Crystal record: Sr8Si3GeO16 (P1)

This crystal was derived from Sr2SiO4 (P21/c) by replacing 25% of the Si by Ge in an ordered pattern.

VASP relaxed the cell in HSE06, with PBE PAW potentials (O, Si, Ge_d, Sr_sv), a 520 eV cutoff, Gaussian smearing of 0.02 eV, 25% exact exchange screened at 0.2 1/Å, and energies, forces and stresses corrected to twice the k-points along each axis by r2SCAN's change. A copy was also relaxed with r2SCAN (VASP).

Computing times, on virtual CPUs of a shared Intel Xeon server
Method | k-points | One run
HSE06 (VASP) | 2×2×1 | 5.2 min on 16 CPUs
r2SCAN (VASP) | 4×3×2 | 3.9 min on 8 CPUs
MS0 (VASP) | 4×3×2 | 10 min on 4 CPUs
sX-LDA (VASP) | 2×2×1 | 5.7 min on 12 CPUs
One run is the wall time to compute the 28-atom cell from scratch, at fixed geometry with those k-points, plus any analysis of its bands, orbitals and charges, which differs between methods. Semilocal runs correct the energies, forces and stresses of HSE06 (VASP) for a coarse k-mesh, and a single run's time leaves them out.

The HSE06 k-mesh is coarse, which can put its gap about 0.1 eV off.

The crystal is triclinic (P1). Its primitive cell in extended XYZ format, in Å:
28
Lattice="5.7405 -0.0026 0.0278 -0.0032 7.1348 -0.0005 -5.1533 0.0016 9.7722" pbc="T T T"
O 0.209 1.238 1.372
O 0.418 5.871 8.442
O 2.97 4.86 3.525
O -2.512 2.377 6.224
O -3.312 1.288 9.109
O 3.939 5.851 0.696
O 1.332 4.866 5.564
O -0.724 2.341 4.152
O 1.298 3.571 0.678
O -0.7 3.555 9.156
O 1.826 0.041 4.257
O -1.354 7.01 5.506
O 0.34 5.275 3.11
O 0.273 1.829 6.808
O 2.849 1.693 1.774
O -2.232 5.438 8.033
Ge -1.047 1.559 5.705
Si 1.606 5.58 4.102
Si -0.947 5.145 8.998
Si 1.561 1.981 0.804
Sr -3.992 3.566 7.855
Sr 4.582 3.596 1.954
Sr 1.984 7.1 6.864
Sr -1.399 7.134 2.925
Sr -1.204 4.677 5.6
Sr 1.781 2.449 4.113
Sr -0.782 1.137 9.123
Sr 1.412 5.98 0.742

At 0 K, the machine-learned potential SevenNet-0+D3(BJ) finds no imaginary vibration in a supercell of 56 atoms.

Band gap (eV): HSE06 gives 6.02, r2SCAN gives 5.01
Formation energy (eV/atom): HSE06 gives −3.024, r2SCAN gives −3.189
Volume per atom (Å³): HSE06 gives 14.33, r2SCAN gives 14.29

In HSE06 the gap is nearly direct; the valence edge is mainly O p; the conduction edge is mainly O s and Sr s.